Relaxed structures: Hf4SSe6Te

In Hf4SSe6Te, one Se atom in 24 (site 6 of 6) was replaced by O, As or I. All runs used one cell of 48 atoms, in which the atoms and the lattice relaxed.

Hf4SSe6Te (P3m1), relaxed in r2SCAN+D3(BJ):
{"group": "P3m1", "cell": {"a": 3.759, "c": 25.012}, "sites": [["Hf", "1a", 0, 0, 0.256], ["Hf", "1a", 0, 0, 0.5041], ["Hf", "1a", 0, 0, 0.7426], ["Hf", "1a", 0, 0, 0.9895], ["S", "1b", "1/3", "2/3", 0.6886], ["Se", "1b", "1/3", "2/3", 0.1938], ["Se", "1b", "1/3", "2/3", 0.4419], ["Se", "1b", "1/3", "2/3", 0.9292], ["Se", "1c", "2/3", "1/3", 0.3181], ["Se", "1c", "2/3", "1/3", 0.5662], ["Se", "1c", "2/3", "1/3", 0.8057], ["Te", "1c", "2/3", "1/3", 0.0644]]}

Hf4SSe6Te (P3m1), relaxed in rVV10:
{"group": "P3m1", "cell": {"a": 3.799, "c": 24.986}, "sites": [["Hf", "1b", "1/3", "2/3", 0.0109], ["Hf", "1b", "1/3", "2/3", 0.258], ["Hf", "1b", "1/3", "2/3", 0.4957], ["Hf", "1b", "1/3", "2/3", 0.7437], ["S", "1c", "2/3", "1/3", 0.3125], ["Se", "1a", 0, 0, 0.1933], ["Se", "1a", 0, 0, 0.4323], ["Se", "1a", 0, 0, 0.6803], ["Se", "1c", "2/3", "1/3", 0.0724], ["Se", "1c", "2/3", "1/3", 0.5592], ["Se", "1c", "2/3", "1/3", 0.8074], ["Te", "1a", 0, 0, 0.9343]]}

Hf4SSe6Te (P3m1), relaxed in r2SCAN+D3(BJ)-ATM:
{"group": "P3m1", "cell": {"a": 3.764, "c": 25.179}, "sites": [["Hf", "1a", 0, 0, 0.2561], ["Hf", "1a", 0, 0, 0.504], ["Hf", "1a", 0, 0, 0.7426], ["Hf", "1a", 0, 0, 0.9895], ["S", "1b", "1/3", "2/3", 0.689], ["Se", "1b", "1/3", "2/3", 0.1943], ["Se", "1b", "1/3", "2/3", 0.4423], ["Se", "1b", "1/3", "2/3", 0.9296], ["Se", "1c", "2/3", "1/3", 0.3177], ["Se", "1c", "2/3", "1/3", 0.5657], ["Se", "1c", "2/3", "1/3", 0.8053], ["Te", "1c", "2/3", "1/3", 0.0639]]}

O substituting for Se (site 6 of 6) in Hf4SSe6Te (P3m1), 1 in 24, relaxed in r2SCAN+D3(BJ):
{"group": "P3m1", "cell": {"a": 7.476, "c": 25.031}, "sites": [["Hf", "1b", "1/3", "2/3", 0.0099], ["Hf", "1b", "1/3", "2/3", 0.2579], ["Hf", "1b", "1/3", "2/3", 0.4968], ["Hf", "1b", "1/3", "2/3", 0.746], ["Hf", "3d", 0.313, 0.1565, 0.746], ["Hf", "3d", 0.3333, 0.1667, 0.2579], ["Hf", "3d", 0.3334, 0.1667, 0.4967], ["Hf", "3d", 0.3335, 0.1668, 0.0111], ["O", "1a", 0, 0, 0.7722], ["S", "1a", 0, 0, 0.3122], ["S", "3d", 0.5, 0.0001, 0.3122], ["Se", "1a", 0, 0, 0.0717], ["Se", "1a", 0, 0, 0.5592], ["Se", "1c", "2/3", "1/3", 0.1944], ["Se", "1c", "2/3", "1/3", 0.4343], ["Se", "1c", "2/3", "1/3", 0.6866], ["Se", "3d", 0.0014, 0.5007, 0.0713], ["Se", "3d", 0.1666, 0.3333, 0.4343], ["Se", "3d", 0.1667, 0.3334, 0.1945], ["Se", "3d", 0.17, 0.3401, 0.6816], ["Se", "3d", 0.5001, 0.0003, 0.5591], ["Se", "3d", 0.5008, 0.0017, 0.8076], ["Te", "1c", "2/3", "1/3", 0.936], ["Te", "3d", 0.1657, 0.3314, 0.9355]]}

O substituting for Se (site 6 of 6) in Hf4SSe6Te (P3m1), 1 in 24, relaxed in rVV10:
{"group": "P3m1", "cell": {"a": 7.553, "c": 25.029}, "sites": [["Hf", "1b", "1/3", "2/3", 0.0099], ["Hf", "1b", "1/3", "2/3", 0.2585], ["Hf", "1b", "1/3", "2/3", 0.4968], ["Hf", "1b", "1/3", "2/3", 0.7459], ["Hf", "3d", 0.3128, 0.1564, 0.7458], ["Hf", "3d", 0.3333, 0.1667, 0.2584], ["Hf", "3d", 0.3334, 0.1667, 0.4965], ["Hf", "3d", 0.3337, 0.1668, 0.0115], ["O", "1a", 0, 0, 0.7726], ["S", "1a", 0, 0, 0.3133], ["S", "3d", 0.5001, 0.0001, 0.3134], ["Se", "1a", 0, 0, 0.0733], ["Se", "1a", 0, 0, 0.5604], ["Se", "1c", "2/3", "1/3", 0.1935], ["Se", "1c", "2/3", "1/3", 0.4329], ["Se", "1c", "2/3", "1/3", 0.6851], ["Se", "3d", 0.0018, 0.5009, 0.0727], ["Se", "3d", 0.1667, 0.3333, 0.4329], ["Se", "3d", 0.1667, 0.3335, 0.1935], ["Se", "3d", 0.1702, 0.3404, 0.6801], ["Se", "3d", 0.5002, 0.0004, 0.5603], ["Se", "3d", 0.501, 0.002, 0.8088], ["Te", "1c", "2/3", "1/3", 0.9346], ["Te", "3d", 0.1654, 0.3308, 0.9339]]}

O substituting for Se (site 6 of 6) in Hf4SSe6Te (P3m1), 1 in 24, relaxed in r2SCAN+D3(BJ)-ATM:
{"group": "P3m1", "cell": {"a": 7.485, "c": 25.221}, "sites": [["Hf", "1b", "1/3", "2/3", 0.0101], ["Hf", "1b", "1/3", "2/3", 0.2579], ["Hf", "1b", "1/3", "2/3", 0.4968], ["Hf", "1b", "1/3", "2/3", 0.7459], ["Hf", "3d", 0.3129, 0.1564, 0.7458], ["Hf", "3d", 0.3333, 0.1667, 0.2579], ["Hf", "3d", 0.3334, 0.1667, 0.4967], ["Hf", "3d", 0.3335, 0.1668, 0.0111], ["O", "1a", 0, 0, 0.7718], ["S", "1a", 0, 0, 0.3117], ["S", "3d", 0.5, 0.0001, 0.3118], ["Se", "1a", 0, 0, 0.0712], ["Se", "1a", 0, 0, 0.5587], ["Se", "1c", "2/3", "1/3", 0.1949], ["Se", "1c", "2/3", "1/3", 0.4348], ["Se", "1c", "2/3", "1/3", 0.6869], ["Se", "3d", 0.0012, 0.5006, 0.0708], ["Se", "3d", 0.1666, 0.3333, 0.4348], ["Se", "3d", 0.1667, 0.3334, 0.195], ["Se", "3d", 0.1701, 0.3402, 0.682], ["Se", "3d", 0.5001, 0.0003, 0.5586], ["Se", "3d", 0.5009, 0.0018, 0.807], ["Te", "1c", "2/3", "1/3", 0.9366], ["Te", "3d", 0.1658, 0.3317, 0.9361]]}

As substituting for Se (site 6 of 6) in Hf4SSe6Te (P3m1), 1 in 24, relaxed in r2SCAN+D3(BJ):
{"group": "P3m1", "cell": {"a": 7.507, "c": 24.839}, "sites": [["As", "1a", 0, 0, 0.8095], ["Hf", "1b", "1/3", "2/3", 0.0083], ["Hf", "1b", "1/3", "2/3", 0.2571], ["Hf", "1b", "1/3", "2/3", 0.4971], ["Hf", "1b", "1/3", "2/3", 0.745], ["Hf", "3d", 0.3281, 0.1641, 0.7462], ["Hf", "3d", 0.3331, 0.1665, 0.0085], ["Hf", "3d", 0.3333, 0.1667, 0.2571], ["Hf", "3d", 0.3334, 0.1667, 0.497], ["S", "1a", 0, 0, 0.3113], ["S", "3d", 0, 0.5, 0.3113], ["Se", "1a", 0, 0, 0.0693], ["Se", "1a", 0, 0, 0.5595], ["Se", "1c", "2/3", "1/3", 0.1933], ["Se", "1c", "2/3", "1/3", 0.4342], ["Se", "1c", "2/3", "1/3", 0.6838], ["Se", "3d", 0.0001, 0.5001, 0.0693], ["Se", "3d", 0.0017, 0.5009, 0.8083], ["Se", "3d", 0.1667, 0.3333, 0.1933], ["Se", "3d", 0.1667, 0.3334, 0.4342], ["Se", "3d", 0.1674, 0.3348, 0.6825], ["Se", "3d", 0.5, 0.0001, 0.5595], ["Te", "1c", "2/3", "1/3", 0.9328], ["Te", "3d", 0.1663, 0.3325, 0.9325]]}

As substituting for Se (site 6 of 6) in Hf4SSe6Te (P3m1), 1 in 24, relaxed in rVV10:
{"group": "P3m1", "cell": {"a": 7.593, "c": 24.844}, "sites": [["As", "1a", 0, 0, 0.8104], ["Hf", "1b", "1/3", "2/3", 0.0091], ["Hf", "1b", "1/3", "2/3", 0.2576], ["Hf", "1b", "1/3", "2/3", 0.4967], ["Hf", "1b", "1/3", "2/3", 0.7444], ["Hf", "3d", 0.3279, 0.164, 0.7457], ["Hf", "3d", 0.3331, 0.1665, 0.0092], ["Hf", "3d", 0.3333, 0.1667, 0.2576], ["Hf", "3d", 0.3333, 0.1667, 0.4966], ["S", "1a", 0, 0, 0.3124], ["S", "3d", 0, 0.5, 0.3124], ["Se", "1a", 0, 0, 0.0712], ["Se", "1a", 0, 0, 0.5603], ["Se", "1c", "2/3", "1/3", 0.1925], ["Se", "1c", "2/3", "1/3", 0.4326], ["Se", "1c", "2/3", "1/3", 0.6821], ["Se", "3d", 0.0001, 0.5001, 0.0712], ["Se", "3d", 0.0017, 0.5008, 0.809], ["Se", "3d", 0.1667, 0.3333, 0.1925], ["Se", "3d", 0.1667, 0.3334, 0.4326], ["Se", "3d", 0.1674, 0.3348, 0.6807], ["Se", "3d", 0.5001, 0.0002, 0.5603], ["Te", "1c", "2/3", "1/3", 0.9321], ["Te", "3d", 0.1663, 0.3325, 0.9318]]}

As substituting for Se (site 6 of 6) in Hf4SSe6Te (P3m1), 1 in 24, relaxed in r2SCAN+D3(BJ)-ATM:
{"group": "P3m1", "cell": {"a": 7.517, "c": 25.023}, "sites": [["As", "1a", 0, 0, 0.8091], ["Hf", "1b", "1/3", "2/3", 0.0083], ["Hf", "1b", "1/3", "2/3", 0.257], ["Hf", "1b", "1/3", "2/3", 0.4971], ["Hf", "1b", "1/3", "2/3", 0.7451], ["Hf", "3d", 0.3281, 0.1641, 0.7462], ["Hf", "3d", 0.3331, 0.1665, 0.0084], ["Hf", "3d", 0.3333, 0.1667, 0.257], ["Hf", "3d", 0.3334, 0.1667, 0.497], ["S", "1a", 0, 0, 0.3108], ["S", "3d", 0, 0.5, 0.3108], ["Se", "1a", 0, 0, 0.0687], ["Se", "1a", 0, 0, 0.559], ["Se", "1c", "2/3", "1/3", 0.1938], ["Se", "1c", "2/3", "1/3", 0.4347], ["Se", "1c", "2/3", "1/3", 0.6843], ["Se", "3d", 0.0001, 0.5, 0.0687], ["Se", "3d", 0.0017, 0.5008, 0.8079], ["Se", "3d", 0.1667, 0.3333, 0.1938], ["Se", "3d", 0.1667, 0.3334, 0.4347], ["Se", "3d", 0.1675, 0.3349, 0.683], ["Se", "3d", 0.5, 0.0001, 0.559], ["Te", "1c", "2/3", "1/3", 0.9333], ["Te", "3d", 0.1663, 0.3326, 0.933]]}

I substituting for Se (site 6 of 6) in Hf4SSe6Te (P3m1), 1 in 24, relaxed in r2SCAN+D3(BJ):
{"group": "P3m1", "cell": {"a": 7.52, "c": 25.209}, "sites": [["Hf", "1b", "1/3", "2/3", 0.0145], ["Hf", "1b", "1/3", "2/3", 0.2583], ["Hf", "1b", "1/3", "2/3", 0.4946], ["Hf", "1b", "1/3", "2/3", 0.7408], ["Hf", "3d", 0.3332, 0.1666, 0.4947], ["Hf", "3d", 0.3333, 0.1667, 0.2583], ["Hf", "3d", 0.3335, 0.1668, 0.0134], ["Hf", "3d", 0.3461, 0.1731, 0.7388], ["I", "1a", 0, 0, 0.8145], ["S", "1a", 0, 0, 0.3119], ["S", "3d", 0, 0.5, 0.3119], ["Se", "1a", 0, 0, 0.073], ["Se", "1a", 0, 0, 0.5564], ["Se", "1c", "2/3", "1/3", 0.1958], ["Se", "1c", "2/3", "1/3", 0.4331], ["Se", "1c", "2/3", "1/3", 0.6754], ["Se", "3d", 0.0003, 0.5001, 0.5564], ["Se", "3d", 0.1652, 0.3304, 0.6798], ["Se", "3d", 0.1666, 0.3333, 0.1957], ["Se", "3d", 0.1666, 0.3333, 0.4331], ["Se", "3d", 0.5005, 0.0011, 0.0735], ["Se", "3d", 0.501, 0.002, 0.8026], ["Te", "1c", "2/3", "1/3", 0.9388], ["Te", "3d", 0.1679, 0.3358, 0.9395]]}

I substituting for Se (site 6 of 6) in Hf4SSe6Te (P3m1), 1 in 24, relaxed in rVV10:
{"group": "P3m1", "cell": {"a": 7.605, "c": 25.178}, "sites": [["Hf", "1b", "1/3", "2/3", 0.0149], ["Hf", "1b", "1/3", "2/3", 0.2587], ["Hf", "1b", "1/3", "2/3", 0.4943], ["Hf", "1b", "1/3", "2/3", 0.741], ["Hf", "3d", 0.3332, 0.1666, 0.4945], ["Hf", "3d", 0.3333, 0.1667, 0.2587], ["Hf", "3d", 0.3335, 0.1668, 0.0134], ["Hf", "3d", 0.3466, 0.1733, 0.7388], ["I", "1a", 0, 0, 0.8157], ["S", "1a", 0, 0, 0.3128], ["S", "3d", 0.0001, 0.5, 0.3128], ["Se", "1a", 0, 0, 0.0743], ["Se", "1a", 0, 0, 0.5576], ["Se", "1c", "2/3", "1/3", 0.1947], ["Se", "1c", "2/3", "1/3", 0.4317], ["Se", "1c", "2/3", "1/3", 0.674], ["Se", "3d", 0.0004, 0.5002, 0.5576], ["Se", "3d", 0.1652, 0.3305, 0.6786], ["Se", "3d", 0.1666, 0.3332, 0.1946], ["Se", "3d", 0.1666, 0.3333, 0.4316], ["Se", "3d", 0.5007, 0.0014, 0.0749], ["Se", "3d", 0.5011, 0.0021, 0.8041], ["Te", "1c", "2/3", "1/3", 0.9372], ["Te", "3d", 0.1683, 0.3365, 0.9382]]}

I substituting for Se (site 6 of 6) in Hf4SSe6Te (P3m1), 1 in 24, relaxed in r2SCAN+D3(BJ)-ATM:
{"group": "P3m1", "cell": {"a": 7.529, "c": 25.398}, "sites": [["Hf", "1b", "1/3", "2/3", 0.0144], ["Hf", "1b", "1/3", "2/3", 0.2583], ["Hf", "1b", "1/3", "2/3", 0.4946], ["Hf", "1b", "1/3", "2/3", 0.7406], ["Hf", "3d", 0.3332, 0.1666, 0.4947], ["Hf", "3d", 0.3333, 0.1667, 0.2583], ["Hf", "3d", 0.3335, 0.1668, 0.0135], ["Hf", "3d", 0.3462, 0.1731, 0.7388], ["I", "1a", 0, 0, 0.8141], ["S", "1a", 0, 0, 0.3114], ["S", "3d", 0, 0.5, 0.3114], ["Se", "1a", 0, 0, 0.0726], ["Se", "1a", 0, 0, 0.5559], ["Se", "1c", "2/3", "1/3", 0.1962], ["Se", "1c", "2/3", "1/3", 0.4336], ["Se", "1c", "2/3", "1/3", 0.6758], ["Se", "3d", 0.0003, 0.5001, 0.5559], ["Se", "3d", 0.1651, 0.3303, 0.6802], ["Se", "3d", 0.1666, 0.3333, 0.1962], ["Se", "3d", 0.1667, 0.3333, 0.4336], ["Se", "3d", 0.5005, 0.0009, 0.0731], ["Se", "3d", 0.501, 0.002, 0.802], ["Te", "1c", "2/3", "1/3", 0.9394], ["Te", "3d", 0.1678, 0.3355, 0.9401]]}
